Relaxed structures: CrRh5

Films of CrRh5 with (10-10) faces were cut to different thicknesses. Each has the bulk's composition, and bare surfaces. Indices refer to the conventional cell of the ordered crystal (P-62m). On the hexagonal axes of the simpler crystal in which Cr and Rh aren't told apart, (10-10) is of the type {11-20}. The in-plane lattice was held at the bulk's, and all atoms relaxed.

CrRh5 (P-62m), relaxed in PBEsol:
{"group": "P-62m", "cell": {"a": 4.631, "c": 4.243}, "sites": [["Cr", "1a", 0, 0, 0], ["Rh", "2c", "1/3", "2/3", 0], ["Rh", "3g", 0, 0.3283, 0.5]]}

CrRh5 (P-62m), relaxed in r2SCAN+rVV10:
{"group": "P-62m", "cell": {"a": 4.639, "c": 4.251}, "sites": [["Cr", "1a", 0, 0, 0], ["Rh", "2c", "1/3", "2/3", 0], ["Rh", "3g", 0, 0.328, 0.5]]}

The (10-10) surface of CrRh5 (P-62m), 4.0 Å film, spin-polarized, relaxed in r2SCAN:
6
Lattice="4.6538 0 0 0 4.262 0 0 0 15.6737" pbc="T T F"
Rh 4.615 0 6.597
Rh 3.128 2.131 6.586
Cr 2.278 0 7.837
Rh 0.851 2.131 7.837
Rh 4.615 0 9.077
Rh 3.128 2.131 9.088

The (10-10) surface of CrRh5 (P-62m), 4.0 Å film, spin-polarized, relaxed in PBEsol:
6
Lattice="4.6306 0 0 0 4.2435 0 0 0 15.6737" pbc="T T F"
Rh 4.593 0 6.603
Rh 3.097 2.122 6.59
Cr 2.299 0 7.837
Rh 0.843 2.122 7.837
Rh 4.593 0 9.071
Rh 3.097 2.122 9.083

The (10-10) surface of CrRh5 (P-62m), 4.0 Å film, spin-polarized, relaxed in r2SCAN+rVV10:
6
Lattice="4.6393 0 0 0 4.2498 0 0 0 15.6737" pbc="T T F"
Rh 4.607 0 6.596
Rh 3.112 2.125 6.585
Cr 2.276 0 7.837
Rh 0.842 2.125 7.837
Rh 4.607 0 9.078
Rh 3.112 2.125 9.089

The (10-10) surface of CrRh5 (P-62m), 8.0 Å film, relaxed in r2SCAN:
12
Lattice="4.6538 0 0 0 4.262 0 0 0 19.6843" pbc="T T F"
Rh 0.087 0 6.562
Rh 3.072 2.131 6.599
Rh 0.817 2.131 7.827
Cr 2.282 0 7.867
Rh 3.07 2.131 9.141
Rh 4.633 0 9.153
Rh 2.307 0 10.531
Rh 0.743 2.131 10.544
Cr 4.609 0 11.817
Rh 3.144 2.131 11.857
Rh 2.414 0 13.122
Rh 0.745 2.131 13.085

The (10-10) surface of CrRh5 (P-62m), 8.0 Å film, relaxed in PBEsol:
12
Lattice="4.6306 0 0 0 4.2435 0 0 0 19.6843" pbc="T T F"
Rh 0.078 0 6.578
Rh 3.056 2.122 6.607
Rh 0.811 2.122 7.839
Cr 2.275 0 7.871
Rh 3.059 2.122 9.149
Rh 4.612 0 9.162
Rh 2.297 0 10.522
Rh 0.744 2.122 10.536
Cr 4.59 0 11.813
Rh 3.126 2.122 11.846
Rh 2.393 0 13.106
Rh 0.741 2.122 13.078

The (10-10) surface of CrRh5 (P-62m), 8.0 Å film, relaxed in r2SCAN+rVV10:
12
Lattice="4.6393 0 0 0 4.2498 0 0 0 19.6843" pbc="T T F"
Rh 0.092 0 6.564
Rh 3.06 2.125 6.602
Rh 0.812 2.125 7.834
Cr 2.275 0 7.872
Rh 3.061 2.125 9.143
Rh 4.618 0 9.155
Rh 2.298 0 10.529
Rh 0.742 2.125 10.541
Cr 4.594 0 11.813
Rh 3.132 2.125 11.85
Rh 2.411 0 13.12
Rh 0.74 2.125 13.083

The (10-10) surface of CrRh5 (P-62m), 12.0 Å film, relaxed in r2SCAN:
18
Lattice="4.6538 0 0 0 4.262 0 0 0 23.6949" pbc="T T F"
Rh 0.13 0 6.53
Rh 3.081 2.131 6.579
Rh 0.819 2.131 7.812
Cr 2.275 0 7.863
Rh 4.631 0 9.114
Rh 3.074 2.131 9.134
Rh 2.322 0 10.503
Rh 0.741 2.131 10.537
Cr 4.616 0 11.847
Rh 3.12 2.131 11.847
Rh 2.322 0 13.192
Rh 0.741 2.131 13.158
Rh 4.631 0 14.581
Rh 3.074 2.131 14.561
Cr 2.275 0 15.832
Rh 0.819 2.131 15.883
Rh 3.081 2.131 17.116
Rh 0.13 0 17.165

The (10-10) surface of CrRh5 (P-62m), 12.0 Å film, relaxed in PBEsol:
18
Lattice="4.6306 0 0 0 4.2435 0 0 0 23.6949" pbc="T T F"
Rh 0.112 0 6.561
Rh 3.062 2.122 6.598
Rh 0.811 2.122 7.835
Cr 2.273 0 7.877
Rh 4.612 0 9.142
Rh 3.063 2.122 9.153
Rh 2.309 0 10.51
Rh 0.742 2.122 10.541
Cr 4.602 0 11.847
Rh 3.104 2.122 11.847
Rh 2.309 0 13.185
Rh 0.742 2.122 13.154
Rh 3.063 2.122 14.542
Rh 4.612 0 14.553
Cr 2.273 0 15.818
Rh 0.811 2.122 15.859
Rh 0.112 0 17.134
Rh 3.062 2.122 17.097

The (10-10) surface of CrRh5 (P-62m), 12.0 Å film, relaxed in r2SCAN+rVV10:
18
Lattice="4.6393 0 0 0 4.2498 0 0 0 23.6949" pbc="T T F"
Rh 0.13 0 6.541
Rh 3.067 2.125 6.587
Rh 0.813 2.125 7.825
Cr 2.272 0 7.872
Rh 4.618 0 9.126
Rh 3.065 2.125 9.143
Rh 2.314 0 10.507
Rh 0.74 2.125 10.54
Cr 4.605 0 11.847
Rh 3.11 2.125 11.847
Rh 2.314 0 13.187
Rh 0.74 2.125 13.155
Rh 4.618 0 14.569
Rh 3.065 2.125 14.552
Cr 2.272 0 15.823
Rh 0.813 2.125 15.87
Rh 3.067 2.125 17.107
Rh 0.13 0 17.154

The (10-10) surface of CrRh5 (P-62m), 16.0 Å film, relaxed in r2SCAN:
24
Lattice="4.6538 0 0 0 4.262 0 0 0 27.7054" pbc="T T F"
Rh 0.165 0 6.507
Rh 3.076 2.131 6.568
Rh 0.811 2.131 7.798
Cr 2.285 0 7.855
Rh 4.637 0 9.1
Rh 3.077 2.131 9.129
Rh 2.325 0 10.489
Rh 0.744 2.131 10.519
Cr 4.628 0 11.845
Rh 3.117 2.131 11.832
Rh 0.745 2.131 13.149
Rh 2.315 0 13.174
Rh 4.642 0 14.531
Rh 3.072 2.131 14.556
Cr 2.301 0 15.86
Rh 0.79 2.131 15.873
Rh 4.651 0 17.217
Rh 3.07 2.131 17.187
Rh 2.31 0 18.605
Rh 0.75 2.131 18.576
Cr 4.611 0 19.85
Rh 3.137 2.131 19.907
Rh 0.749 2.131 21.137
Rh 2.492 0 21.199

The (10-10) surface of CrRh5 (P-62m), 16.0 Å film, relaxed in PBEsol:
24
Lattice="4.6306 0 0 0 4.2435 0 0 0 27.7054" pbc="T T F"
Rh 0.138 0 6.552
Rh 3.058 2.122 6.599
Rh 0.804 2.122 7.834
Cr 2.28 0 7.878
Rh 4.618 0 9.141
Rh 3.066 2.122 9.158
Rh 2.311 0 10.508
Rh 0.745 2.122 10.535
Rh 3.102 2.122 11.843
Cr 4.611 0 11.851
Rh 2.306 0 13.179
Rh 0.747 2.122 13.157
Rh 4.621 0 14.527
Rh 3.062 2.122 14.548
Cr 2.295 0 15.855
Rh 0.787 2.122 15.862
Rh 4.626 0 17.198
Rh 3.06 2.122 17.171
Rh 0.75 2.122 18.548
Rh 2.302 0 18.564
Cr 4.595 0 19.828
Rh 3.119 2.122 19.872
Rh 0.742 2.122 21.107
Rh 2.453 0 21.153

The (10-10) surface of CrRh5 (P-62m), 16.0 Å film, relaxed in r2SCAN+rVV10:
24
Lattice="4.6393 0 0 0 4.2498 0 0 0 27.7054" pbc="T T F"
Rh 0.159 0 6.527
Rh 3.063 2.125 6.583
Rh 0.806 2.125 7.818
Cr 2.28 0 7.87
Rh 4.623 0 9.12
Rh 3.068 2.125 9.143
Rh 2.316 0 10.5
Rh 0.743 2.125 10.529
Cr 4.615 0 11.849
Rh 3.108 2.125 11.839
Rh 2.308 0 13.177
Rh 0.744 2.125 13.153
Rh 4.628 0 14.529
Rh 3.064 2.125 14.553
Cr 2.296 0 15.856
Rh 0.788 2.125 15.867
Rh 4.636 0 17.206
Rh 3.062 2.125 17.177
Rh 2.304 0 18.585
Rh 0.749 2.125 18.562
Cr 4.6 0 19.836
Rh 3.126 2.125 19.887
Rh 0.744 2.125 21.123
Rh 2.479 0 21.179
